Relaxed structures: TiRu2NiAl2

In TiRu2NiAl2, one Ti atom in 4 was replaced by Mo or Hf. All runs used one cell of 24 atoms, in which the atoms and the lattice relaxed.

TiRu2NiAl2 (P4mm), relaxed in r2SCAN+SOC:
{"group": "P4mm", "cell": {"a": 3.025, "c": 8.715}, "sites": [["Al", "1a", 0, 0, 0.6736], ["Al", "1a", 0, 0, 0.9982], ["Ni", "1b", 0.5, 0.5, 0.1632], ["Ru", "1b", 0.5, 0.5, 0.4934], ["Ru", "1b", 0.5, 0.5, 0.839], ["Ti", "1a", 0, 0, 0.3327]]}

TiRu2NiAl2 (P4mm), relaxed in HISS:
{"group": "P4mm", "cell": {"a": 3.005, "c": 8.678}, "sites": [["Al", "1a", 0, 0, 0.6743], ["Al", "1a", 0, 0, 0.9959], ["Ni", "1b", 0.5, 0.5, 0.1633], ["Ru", "1b", 0.5, 0.5, 0.4931], ["Ru", "1b", 0.5, 0.5, 0.8394], ["Ti", "1a", 0, 0, 0.3339]]}

Mo substituting for Ti in TiRu2NiAl2 (P4mm), 1 in 4, relaxed in r2SCAN:
{"group": "I4mm", "cell": {"a": 6.074, "c": 17.359}, "sites": [["Al", "2a", 0, 0, 0.001], ["Al", "2a", 0, 0, 0.1614], ["Al", "2a", 0, 0, 0.5004], ["Al", "2a", 0, 0, 0.6619], ["Al", "4b", 0, 0.5, 0.0017], ["Al", "4b", 0, 0.5, 0.162], ["Mo", "2a", 0, 0, 0.3344], ["Ni", "8c", 0.2492, 0.2492, 0.4177], ["Ru", "8c", 0.2491, 0.2491, 0.2542], ["Ru", "8c", 0.2498, 0.2498, 0.5806], ["Ti", "2a", 0, 0, 0.8344], ["Ti", "4b", 0, 0.5, 0.3347]]}

Mo substituting for Ti in TiRu2NiAl2 (P4mm), 1 in 4, relaxed in PBEsol:
{"group": "I4mm", "cell": {"a": 6.055, "c": 17.291}, "sites": [["Al", "2a", 0, 0, 0.0006], ["Al", "2a", 0, 0, 0.1619], ["Al", "2a", 0, 0, 0.4997], ["Al", "2a", 0, 0, 0.6622], ["Al", "4b", 0, 0.5, 0.0011], ["Al", "4b", 0, 0.5, 0.1624], ["Mo", "2a", 0, 0, 0.3345], ["Ni", "8c", 0.2499, 0.2499, 0.4177], ["Ru", "8c", 0.2493, 0.2493, 0.2543], ["Ru", "8c", 0.2498, 0.2498, 0.5807], ["Ti", "2a", 0, 0, 0.8343], ["Ti", "4b", 0, 0.5, 0.3346]]}

Mo substituting for Ti in TiRu2NiAl2 (P4mm), 1 in 4, relaxed in r2SCAN+SOC:
{"group": "I4mm", "cell": {"a": 6.074, "c": 17.361}, "sites": [["Al", "2a", 0, 0, 0.0009], ["Al", "2a", 0, 0, 0.1614], ["Al", "2a", 0, 0, 0.5004], ["Al", "2a", 0, 0, 0.6618], ["Al", "4b", 0, 0.5, 0.0016], ["Al", "4b", 0, 0.5, 0.162], ["Mo", "2a", 0, 0, 0.3345], ["Ni", "8c", 0.2493, 0.2493, 0.4178], ["Ru", "8c", 0.2491, 0.2491, 0.2541], ["Ru", "8c", 0.2498, 0.2498, 0.5806], ["Ti", "2a", 0, 0, 0.8344], ["Ti", "4b", 0, 0.5, 0.3347]]}

Mo substituting for Ti in TiRu2NiAl2 (P4mm), 1 in 4, relaxed in HSE06:
{"group": "I4mm", "cell": {"a": 6.057, "c": 17.316}, "sites": [["Al", "2a", 0, 0, 0.0015], ["Al", "2a", 0, 0, 0.1607], ["Al", "2a", 0, 0, 0.5008], ["Al", "2a", 0, 0, 0.6616], ["Al", "4b", 0, 0.5, 0.0024], ["Al", "4b", 0, 0.5, 0.1615], ["Mo", "2a", 0, 0, 0.3334], ["Ni", "8c", 0.249, 0.249, 0.4175], ["Ru", "8c", 0.2486, 0.2486, 0.2547], ["Ru", "8c", 0.2498, 0.2498, 0.5805], ["Ti", "2a", 0, 0, 0.8342], ["Ti", "4b", 0, 0.5, 0.3345]]}

Hf substituting for Ti in TiRu2NiAl2 (P4mm), 1 in 4, relaxed in r2SCAN:
{"group": "I4mm", "cell": {"a": 6.089, "c": 17.504}, "sites": [["Al", "2a", 0, 0, 0.0024], ["Al", "2a", 0, 0, 0.1631], ["Al", "2a", 0, 0, 0.5037], ["Al", "2a", 0, 0, 0.6625], ["Al", "4b", 0, 0.5, 0.0008], ["Al", "4b", 0, 0.5, 0.1625], ["Hf", "2a", 0, 0, 0.3372], ["Ni", "8c", 0.2432, 0.2432, 0.9195], ["Ru", "8c", 0.2468, 0.2468, 0.7517], ["Ru", "8c", 0.2497, 0.2497, 0.0805], ["Ti", "2a", 0, 0, 0.8332], ["Ti", "4b", 0, 0.5, 0.3321]]}

Hf substituting for Ti in TiRu2NiAl2 (P4mm), 1 in 4, relaxed in PBEsol:
{"group": "I4mm", "cell": {"a": 6.073, "c": 17.421}, "sites": [["Al", "2a", 0, 0, 0.0021], ["Al", "2a", 0, 0, 0.1634], ["Al", "2a", 0, 0, 0.5034], ["Al", "2a", 0, 0, 0.6628], ["Al", "4b", 0, 0.5, 0.0003], ["Al", "4b", 0, 0.5, 0.1628], ["Hf", "2a", 0, 0, 0.3373], ["Ni", "8c", 0.243, 0.243, 0.9193], ["Ru", "8c", 0.2467, 0.2467, 0.752], ["Ru", "8c", 0.2497, 0.2497, 0.0806], ["Ti", "2a", 0, 0, 0.8331], ["Ti", "4b", 0, 0.5, 0.332]]}

Hf substituting for Ti in TiRu2NiAl2 (P4mm), 1 in 4, relaxed in r2SCAN+SOC:
{"group": "I4mm", "cell": {"a": 6.09, "c": 17.496}, "sites": [["Al", "2a", 0, 0, 0.0025], ["Al", "2a", 0, 0, 0.1631], ["Al", "2a", 0, 0, 0.5038], ["Al", "2a", 0, 0, 0.6625], ["Al", "4b", 0, 0.5, 0.0009], ["Al", "4b", 0, 0.5, 0.1625], ["Hf", "2a", 0, 0, 0.3372], ["Ni", "8c", 0.2433, 0.2433, 0.9195], ["Ru", "8c", 0.2469, 0.2469, 0.7518], ["Ru", "8c", 0.2497, 0.2497, 0.0805], ["Ti", "2a", 0, 0, 0.8331], ["Ti", "4b", 0, 0.5, 0.3321]]}

Hf substituting for Ti in TiRu2NiAl2 (P4mm), 1 in 4, relaxed in HSE06:
{"group": "I4mm", "cell": {"a": 6.074, "c": 17.48}, "sites": [["Al", "2a", 0, 0, 0.0034], ["Al", "2a", 0, 0, 0.1629], ["Al", "2a", 0, 0, 0.505], ["Al", "2a", 0, 0, 0.6624], ["Al", "4b", 0, 0.5, 0.0017], ["Al", "4b", 0, 0.5, 0.1621], ["Hf", "2a", 0, 0, 0.3373], ["Ni", "8c", 0.2429, 0.2429, 0.9195], ["Ru", "8c", 0.2467, 0.2467, 0.7519], ["Ru", "8c", 0.2496, 0.2496, 0.0803], ["Ti", "2a", 0, 0, 0.8323], ["Ti", "4b", 0, 0.5, 0.331]]}

Hf substituting for Ti in TiRu2NiAl2 (P4mm), 1 in 4, relaxed in HISS:
{"group": "I4mm", "cell": {"a": 6.052, "c": 17.433}, "sites": [["Al", "2a", 0, 0, 0.0037], ["Al", "2a", 0, 0, 0.1628], ["Al", "2a", 0, 0, 0.5054], ["Al", "2a", 0, 0, 0.6623], ["Al", "4b", 0, 0.5, 0.002], ["Al", "4b", 0, 0.5, 0.162], ["Hf", "2a", 0, 0, 0.3375], ["Ni", "8c", 0.2429, 0.2429, 0.9194], ["Ru", "8c", 0.2467, 0.2467, 0.7519], ["Ru", "8c", 0.2496, 0.2496, 0.0802], ["Ti", "2a", 0, 0, 0.8323], ["Ti", "4b", 0, 0.5, 0.331]]}
